Relaxed structures: TlBiTe2

In TlBiTe2, one Tl atom in 7 was replaced by Ca, Zn or Cd. All runs used one cell of 28 atoms, in which the atoms and the lattice relaxed.

TlBiTe2 (R-3m), relaxed in PBE:
{"group": "R-3m", "cell": {"a": 4.582, "c": 24.182}, "sites": [["Bi", "3a", 0, 0, 0], ["Te", "6c", 0, 0, 0.2601], ["Tl", "3b", 0, 0, 0.5]]}

Ca substituting for Tl in TlBiTe2 (R-3m), 1 in 7, relaxed in PBE:
{"group": "R-3", "cell": {"a": 12.197, "c": 23.659}, "sites": [["Bi", "3b", 0, 0, 0.5], ["Bi", "18f", 0.0545, 0.8186, 0.1647], ["Ca", "3a", 0, 0, 0], ["Te", "6c", 0, 0, 0.2409], ["Te", "18f", 0.0441, 0.8167, 0.911], ["Te", "18f", 0.0473, 0.8076, 0.4269], ["Tl", "18f", 0.0423, 0.8083, 0.6658]]}

Zn substituting for Tl in TlBiTe2 (R-3m), 1 in 7, spin-polarized, relaxed in PBE:
{"group": "R-3", "cell": {"a": 12.089, "c": 23.609}, "sites": [["Bi", "3b", 0, 0, 0.5], ["Bi", "18f", 0.042, 0.8043, 0.1677], ["Te", "6c", 0, 0, 0.2416], ["Te", "18f", 0.0418, 0.8175, 0.9111], ["Te", "18f", 0.0493, 0.8093, 0.426], ["Tl", "18f", 0.0511, 0.8117, 0.6671], ["Zn", "3a", 0, 0, 0]]}

Cd substituting for Tl in TlBiTe2 (R-3m), 1 in 7, relaxed in PBE:
{"group": "R-3", "cell": {"a": 12.169, "c": 23.479}, "sites": [["Bi", "3a", 0, 0, 0], ["Bi", "18f", 0.0449, 0.2373, 0.6669], ["Cd", "3b", 0, 0, 0.5], ["Te", "6c", 0, 0, 0.2588], ["Te", "18f", 0.0425, 0.2257, 0.4105], ["Te", "18f", 0.0485, 0.2397, 0.9264], ["Tl", "18f", 0.0487, 0.2376, 0.1669]]}
